Relaxed structures: TaTi2SnS8

One point defect at a time was put into TaTi2SnS8: S vacancy (site 2 of 4); S vacancy (site 3 of 4). The perfect cell has 24 atoms. Its lattice was held, and the atoms relaxed.

TaTi2SnS8 (C2/m), relaxed in r2SCAN+D3(BJ):
{"group": "C2/m", "cell": {"a": 23.801, "b": 3.464, "c": 6.177, "beta": 104.73}, "sites": [["S", "4i", 0.0636, 0.5, 0.2197], ["S", "4i", 0.064, 0, 0.7483], ["S", "4i", 0.1907, 0, 0.5234], ["S", "4i", 0.1909, 0.5, 0.0244], ["Sn", "2d", 0, 0.5, 0.5], ["Ta", "2a", 0, 0, 0], ["Ti", "4i", 0.2496, 0.5, 0.7497]]}

TaTi2SnS8 (C2/m), relaxed in rVV10:
{"group": "C2/m", "cell": {"a": 23.795, "b": 3.519, "c": 6.295, "beta": 105.09}, "sites": [["S", "4i", 0.0646, 0.5, 0.2182], ["S", "4i", 0.0654, 0, 0.7547], ["S", "4i", 0.1903, 0, 0.5224], ["S", "4i", 0.1906, 0.5, 0.026], ["Sn", "2d", 0, 0.5, 0.5], ["Ta", "2a", 0, 0, 0], ["Ti", "4i", 0.2455, 0.5, 0.7519]]}

A neutral S vacancy (site 2 of 4) in TaTi2SnS8 (C2/m), 24-atom cell, relaxed in r2SCAN+D3(BJ):
23
Lattice="0 6.9279 0 1.5132 -3.464 -5.9887 -11.9001 1.732 0.1142" pbc="T T T"
Ta 1.499 -3.458 -5.987
Ta -10.369 1.727 -5.862
S -5.901 -0.006 -5.725
S -9.216 -0.006 -4.558
S -9.191 3.467 -4.578
S -0.379 0.01 -4.472
S -0.39 3.453 -4.458
Ti -4.723 -1.547 -4.28
Ti -4.738 1.543 -4.276
S -3.847 3.462 -3.156
S -3.481 -0.001 -3.05
Sn 0.739 5.197 -2.988
Sn -11.103 3.462 -2.873
S -6.661 1.721 -2.834
S -6.651 5.21 -2.841
Ti -5.42 0.004 -1.721
S -9.991 1.716 -1.39
Ti -5.689 3.466 -1.438
S -9.982 5.211 -1.397
S -1.159 1.737 -1.308
S -1.183 5.188 -1.288
S -4.692 1.653 -0.123
S -4.712 5.286 -0.119

A neutral S vacancy (site 2 of 4) in TaTi2SnS8 (C2/m), 24-atom cell, relaxed in rVV10:
23
Lattice="0 7.037 0 1.5456 -3.5185 -6.1028 -11.8961 1.7593 0.1818" pbc="T T T"
Ta -10.313 1.748 -5.888
S -5.883 -0.007 -5.786
S -9.167 -0.013 -4.595
S -0.373 0.02 -4.588
S -9.128 3.529 -4.625
S -0.388 3.498 -4.57
Ti -4.677 -1.589 -4.333
Ti -4.695 1.585 -4.33
S -3.817 3.516 -3.196
S -3.463 0.001 -3.084
Sn 0.748 5.282 -3.042
S -6.648 1.75 -2.869
Sn -11.045 3.513 -2.851
S -6.637 5.289 -2.875
Ti -5.416 0.005 -1.729
Ti -5.731 3.525 -1.407
S -9.95 1.73 -1.304
S -1.167 1.773 -1.321
S -9.935 5.305 -1.315
S -1.205 5.262 -1.293
S -4.698 1.675 -0.106
S -4.716 5.373 -0.102
Ta -0.046 0.005 -0.012

A neutral S vacancy (site 3 of 4) in TaTi2SnS8 (C2/m), 24-atom cell, relaxed in r2SCAN+D3(BJ):
23
Lattice="0 6.9279 0 1.5132 -3.464 -5.9887 -11.9001 1.732 0.1142" pbc="T T T"
S -5.957 0.002 -5.718
S -5.951 3.468 -5.717
S -9.255 3.463 -4.624
Ti -4.883 1.746 -4.394
Ti -4.874 5.162 -4.388
S -0.157 -0.174 -4.349
S -0.159 3.634 -4.35
Sn -9.956 -0.001 -3.353
S -3.82 0.008 -3.039
S -3.83 3.462 -3.05
Sn -11.108 3.463 -2.858
S -6.724 1.722 -2.734
S -6.72 5.205 -2.735
S -1.489 5.194 -1.44
Ti -5.624 6.943 -1.425
S -10.037 1.731 -1.326
S -1.131 1.73 -1.257
Ti -5.684 3.476 -1.344
S -10.037 5.195 -1.327
Ta -0.212 3.738 -0.199
Ta -0.213 6.65 -0.199
S -4.576 1.74 -0.054
S -4.578 5.187 -0.049

A neutral S vacancy (site 3 of 4) in TaTi2SnS8 (C2/m), 24-atom cell, relaxed in rVV10:
23
Lattice="0 7.037 0 1.5456 -3.5185 -6.1028 -11.8961 1.7593 0.1818" pbc="T T T"
S -5.959 0.008 -5.78
S -5.965 3.526 -5.757
S -9.232 3.511 -4.745
S -0.072 -0.232 -4.465
Ti -4.867 1.833 -4.454
S -0.072 3.736 -4.467
Ti -4.86 5.181 -4.45
Sn -9.666 -0.006 -3.152
S -3.795 0.018 -3.068
S -3.801 3.518 -3.108
Sn -11.032 3.512 -2.887
S -6.74 1.744 -2.749
S -6.732 5.299 -2.746
Ti -5.561 0.028 -1.509
S -1.544 5.271 -1.523
S -1.175 1.752 -1.333
S -10.014 1.805 -1.167
Ti -5.752 3.54 -1.241
S -10.015 5.222 -1.169
Ta -0.287 3.769 -0.261
Ta -0.285 6.771 -0.26
S -4.584 1.778 -0.029
S -4.589 5.266 -0.021
